Relaxed structures: W2CoNiSi2

In W2CoNiSi2, every Ni atom was replaced by Ir or Pt. Each began in the structure of W2CoNiSi2, and the atoms and the lattice relaxed within its symmetry.

W2CoNiSi2 (R-3m), unstable to distortion according to a learned potential, relaxed in HSE03:
{"group": "R-3m", "cell": {"a": 3.963, "c": 19.126}, "sites": [["Co", "3a", 0, 0, 0], ["Ni", "3b", 0, 0, 0.5], ["Si", "6c", 0, 0, 0.3753], ["W", "6c", 0, 0, 0.1265]]}

W2CoIrSi2 (R-3m), relaxed in PBEsol:
{"group": "R-3m", "cell": {"a": 4.11, "c": 19.334}, "sites": [["Co", "3a", 0, 0, 0], ["Ir", "3b", 0, 0, 0.5], ["Si", "6c", 0, 0, 0.37], ["W", "6c", 0, 0, 0.1236]]}

W2CoIrSi2 (R-3m), relaxed in r2SCAN+rVV10:
{"group": "R-3m", "cell": {"a": 4.112, "c": 19.355}, "sites": [["Co", "3a", 0, 0, 0], ["Ir", "3b", 0, 0, 0.5], ["Si", "6c", 0, 0, 0.37], ["W", "6c", 0, 0, 0.1236]]}

W2CoIrSi2 (R-3m), relaxed in HSE06:
{"group": "R-3m", "cell": {"a": 4.102, "c": 19.382}, "sites": [["Co", "3a", 0, 0, 0], ["Ir", "3b", 0, 0, 0.5], ["Si", "6c", 0, 0, 0.3705], ["W", "6c", 0, 0, 0.1234]]}

W2CoIrSi2 (R-3m), relaxed in HSE03:
{"group": "R-3m", "cell": {"a": 4.106, "c": 19.385}, "sites": [["Co", "3a", 0, 0, 0], ["Ir", "3b", 0, 0, 0.5], ["Si", "6c", 0, 0, 0.3705], ["W", "6c", 0, 0, 0.1235]]}

W2CoPtSi2 (R-3m), unstable to distortion according to a learned potential, relaxed in PBEsol:
{"group": "R-3m", "cell": {"a": 4.216, "c": 18.587}, "sites": [["Co", "3a", 0, 0, 0], ["Pt", "3b", 0, 0, 0.5], ["Si", "6c", 0, 0, 0.3664], ["W", "6c", 0, 0, 0.1276]]}

W2CoPtSi2 (R-3m), unstable to distortion according to a learned potential, relaxed in r2SCAN+rVV10:
{"group": "R-3m", "cell": {"a": 4.21, "c": 18.708}, "sites": [["Co", "3a", 0, 0, 0], ["Pt", "3b", 0, 0, 0.5], ["Si", "6c", 0, 0, 0.3673], ["W", "6c", 0, 0, 0.1273]]}

W2CoPtSi2 (R-3m), unstable to distortion according to a learned potential, relaxed in HSE06:
{"group": "R-3m", "cell": {"a": 4.209, "c": 18.675}, "sites": [["Co", "3a", 0, 0, 0], ["Pt", "3b", 0, 0, 0.5], ["Si", "6c", 0, 0, 0.3678], ["W", "6c", 0, 0, 0.1278]]}

W2CoPtSi2 (R-3m), unstable to distortion according to a learned potential, relaxed in HSE03:
{"group": "R-3m", "cell": {"a": 4.21, "c": 18.71}, "sites": [["Co", "3a", 0, 0, 0], ["Pt", "3b", 0, 0, 0.5], ["Si", "6c", 0, 0, 0.3679], ["W", "6c", 0, 0, 0.1275]]}

W2CoIrSi2 (R-3m), held on the lattice of W2CoNiSi2, relaxed in r2SCAN:
{"group": "R-3m", "cell": {"a": 3.982, "c": 19.059}, "sites": [["Co", "3a", 0, 0, 0], ["Ir", "3b", 0, 0, 0.5], ["Si", "6c", 0, 0, 0.3687], ["W", "6c", 0, 0, 0.1217]]}

W2CoIrSi2 (R-3m), held on the lattice of W2CoNiSi2, relaxed in PBEsol:
{"group": "R-3m", "cell": {"a": 3.971, "c": 18.985}, "sites": [["Co", "3a", 0, 0, 0], ["Ir", "3b", 0, 0, 0.5], ["Si", "6c", 0, 0, 0.3687], ["W", "6c", 0, 0, 0.1218]]}

W2CoIrSi2 (R-3m), held on the lattice of W2CoNiSi2, relaxed in r2SCAN+rVV10:
{"group": "R-3m", "cell": {"a": 3.972, "c": 19.023}, "sites": [["Co", "3a", 0, 0, 0], ["Ir", "3b", 0, 0, 0.5], ["Si", "6c", 0, 0, 0.3686], ["W", "6c", 0, 0, 0.1217]]}

W2CoIrSi2 (R-3m), held on the lattice of W2CoNiSi2, relaxed in HSE06:
{"group": "R-3m", "cell": {"a": 3.968, "c": 19.033}, "sites": [["Co", "3a", 0, 0, 0], ["Ir", "3b", 0, 0, 0.5], ["Si", "6c", 0, 0, 0.369], ["W", "6c", 0, 0, 0.1218]]}

W2CoIrSi2 (R-3m), held on the lattice of W2CoNiSi2, relaxed in HSE03:
{"group": "R-3m", "cell": {"a": 3.967, "c": 19.08}, "sites": [["Co", "3a", 0, 0, 0], ["Ir", "3b", 0, 0, 0.5], ["Si", "6c", 0, 0, 0.3691], ["W", "6c", 0, 0, 0.1217]]}
